Relaxed structures: TiPd2

A uniaxial stress strained TiPd2 along [100]. Positive strain is tensile. The atoms and the rest of the lattice relaxed, so that the only stress is the imposed one.

TiPd2 (I4/mmm), -3% uniaxial strain along [100], relaxed in r2SCAN (VASP):
{"group": "Immm", "cell": {"a": 3.151, "b": 3.361, "c": 8.662}, "sites": [["Pd", "4i", 0, 0, 0.3424], ["Ti", "2a", 0, 0, 0]]}

TiPd2 (I4/mmm), -3% uniaxial strain along [100], relaxed in PBEsol (VASP):
{"group": "Immm", "cell": {"a": 3.13, "b": 3.353, "c": 8.537}, "sites": [["Pd", "4i", 0, 0, 0.3417], ["Ti", "2a", 0, 0, 0]]}

TiPd2 (I4/mmm), -1.5% uniaxial strain along [100], relaxed in r2SCAN (VASP):
{"group": "Immm", "cell": {"a": 3.2, "b": 3.316, "c": 8.661}, "sites": [["Pd", "4i", 0, 0, 0.3425], ["Ti", "2a", 0, 0, 0]]}

TiPd2 (I4/mmm), -1.5% uniaxial strain along [100], relaxed in PBEsol (VASP):
{"group": "Immm", "cell": {"a": 3.178, "b": 3.301, "c": 8.546}, "sites": [["Pd", "4i", 0, 0, 0.3419], ["Ti", "2a", 0, 0, 0]]}

TiPd2 (I4/mmm), +1.5% uniaxial strain along [100], relaxed in r2SCAN (VASP):
{"group": "Immm", "cell": {"a": 3.174, "b": 3.297, "c": 8.733}, "sites": [["Pd", "4i", 0, 0, 0.3432], ["Ti", "2a", 0, 0, 0]]}

TiPd2 (I4/mmm), +1.5% uniaxial strain along [100], relaxed in PBEsol (VASP):
{"group": "Immm", "cell": {"a": 3.147, "b": 3.275, "c": 8.635}, "sites": [["Pd", "4i", 0, 0, 0.3427], ["Ti", "2a", 0, 0, 0]]}

TiPd2 (I4/mmm), +3% uniaxial strain along [100], relaxed in r2SCAN (VASP):
{"group": "Immm", "cell": {"a": 3.134, "b": 3.346, "c": 8.713}, "sites": [["Pd", "4i", 0, 0, 0.3429], ["Ti", "2a", 0, 0, 0]]}

TiPd2 (I4/mmm), +3% uniaxial strain along [100], relaxed in PBEsol (VASP):
{"group": "Immm", "cell": {"a": 3.102, "b": 3.323, "c": 8.625}, "sites": [["Pd", "4i", 0, 0, 0.3425], ["Ti", "2a", 0, 0, 0]]}

TiPd2 (I4/mmm), +3% uniaxial strain along [100], other dimensions held, relaxed in r2SCAN (VASP):
{"group": "Immm", "cell": {"a": 3.248, "b": 3.346, "c": 8.691}, "sites": [["Pd", "4i", 0, 0, 0.3427], ["Ti", "2a", 0, 0, 0]]}

TiPd2 (I4/mmm), +3% uniaxial strain along [100], other dimensions held, relaxed in PBEsol (VASP):
{"group": "Immm", "cell": {"a": 3.227, "b": 3.323, "c": 8.585}, "sites": [["Pd", "4i", 0, 0, 0.342], ["Ti", "2a", 0, 0, 0]]}
